CdMnTi2O6 (R-3)

CdMnTi2O6 was derived from CdMnTi2O6 (R3; itself made from MnTiO3 by substitution) by rearranging the Mn and Cd atoms into a pattern of space group R-3.

Method
Structure relaxed by PBE in the program Quantum ESPRESSO. Also run on that structure: PBE+rVV10L+U (VASP; U = 4.2 eV on Ti d, U = 4 eV on Mn d). Relaxed separately: the machine-learned potential SevenNet-l3i5.

Computing times, on virtual CPUs of a shared server
Method | k-points | One run
PBE (Quantum ESPRESSO) | 5×5×5 | 4.8 min on 16 CPUs
PBE+rVV10L+U (VASP) | 5×5×5 | not given
r2SCAN (VASP) | 5×5×5 | not given
SevenNet-l3i5 | n/a | 1.3 s on 1 CPU
One run is the wall time to compute the 20-atom cell from scratch, at fixed geometry with those k-points, plus any analysis of its bands, orbitals and charges, which differs between methods.

The formation energy's elemental references include antiferromagnetic fcc Mn. Bulk CdMnTi2O6 (R-3 order with 100% unlike pairs) was computed with parallel spins. At its relaxed geometry under PBE, one antiparallel start ends within 15 meV per magnetic atom, so the true order is left open.

Structure
data_CdMnTi2O6
_symmetry_space_group_name_H-M 'R-3'
_symmetry_Int_Tables_number 148
_cell_length_a 5.233
_cell_length_b 5.233
_cell_length_c 29.361
_cell_angle_alpha 90
_cell_angle_beta 90
_cell_angle_gamma 120
loop_
_atom_site_label
_atom_site_fract_x
_atom_site_fract_y
_atom_site_fract_z
O1 0.325 0.024 0.1294
O2 0.015 0.6167 0.0387
Ti1 0 0 0.3244
Ti2 0 0 0.1765
Mn1 0 0 0.4312
Cd1 0 0 0.0689

Stability
At 0 K, SevenNet-l3i5 finds no imaginary vibration in a supercell of 80 atoms. In PBE another ordering, of space group R3, lies 4 meV/atom lower.

Properties
Band gap (eV): PBE gives 1.47, PBE+rVV10L+U gives 2.70
Formation energy (eV/atom): PBE gives −2.336
Spin moment per atom (μB): PBE gives 0.50, PBE+rVV10L+U gives 0.50
Volume per atom (Å³): PBE gives 11.60, SevenNet-l3i5 gives 11.74

In PBE the valence edge is mainly Mn d and O p; the conduction edge is mainly Ti d.